Relaxed structures from a DFT study of As on In's site in ZnInGaO4 (R3m)

They can include metastable forms and reference structures, such as a clean host or a free molecule. Learned potentials proposed many of the starting structures, and made any amorphous part.

A periodic cell (AsGa9In8O36Zn9, charge +1, net moment 1 μB), relaxed in DD-RSH-CAM:
63
Lattice="-4.966 -8.6013 0 4.966 -8.6013 0 -1.6553 -4.7785 8.5883" pbc="T T T"
Zn 0.025 -11.483 0.011
O 0.014 -15.264 0.532
O -3.292 -9.568 0.545
O 3.293 -9.584 0.531
O -1.654 -12.425 0.566
O 1.671 -12.433 0.608
O 0.002 -9.558 0.566
O -1.67 -6.685 0.578
O 1.659 -6.693 0.57
O -0.013 -3.812 0.577
O -0.001 -17.201 2.394
Ga 0.004 -15.311 2.491
Ga -1.648 -12.424 2.524
Ga 1.656 -12.424 2.546
O 0.003 -11.47 2.512
Ga 0.004 -9.564 2.523
Ga -3.325 -9.548 2.491
Ga 3.331 -9.55 2.489
Ga -1.66 -6.694 2.54
Ga 1.666 -6.696 2.534
O 0.005 -5.736 2.544
Ga 0.002 -3.816 2.54
O 1.639 -14.351 2.581
O -1.631 -14.348 2.555
O -3.306 -11.451 2.56
O 3.316 -11.445 2.581
O -1.667 -8.613 2.56
O 1.679 -8.616 2.556
O -1.487 -18.057 4.515
O -0.003 -15.487 4.516
O -3.292 -15.302 4.505
O -4.964 -12.407 4.508
O -1.649 -12.424 4.475
O 1.656 -12.424 4.483
O 0.003 -9.562 4.474
O -3.475 -9.462 4.508
O -1.668 -6.7 4.51
In -1.647 -14.34 5.524
In 1.647 -14.339 5.525
In -3.305 -11.459 5.518
In 0 -11.467 5.533
In 3.312 -11.458 5.525
In -1.659 -8.613 5.518
In 1.664 -8.607 5.523
As -0.002 -17.204 5.555
In 0.002 -5.733 5.562
O -4.959 -10.324 6.537
O -3.472 -7.744 6.534
O -1.492 -16.339 6.55
O -3.3 -13.37 6.581
O -0.002 -13.402 6.556
O -1.676 -10.501 6.569
O 1.675 -10.499 6.556
O -0.002 -7.657 6.58
O -1.665 -4.772 6.584
Zn 0.007 -19.085 8.569
Zn 1.634 -16.268 8.566
Zn -3.306 -13.376 8.569
Zn -0.004 -13.385 8.558
Zn -1.662 -10.509 8.585
Zn 1.658 -10.508 8.559
Zn -0.001 -7.652 8.568
Zn -1.654 -4.779 8.582
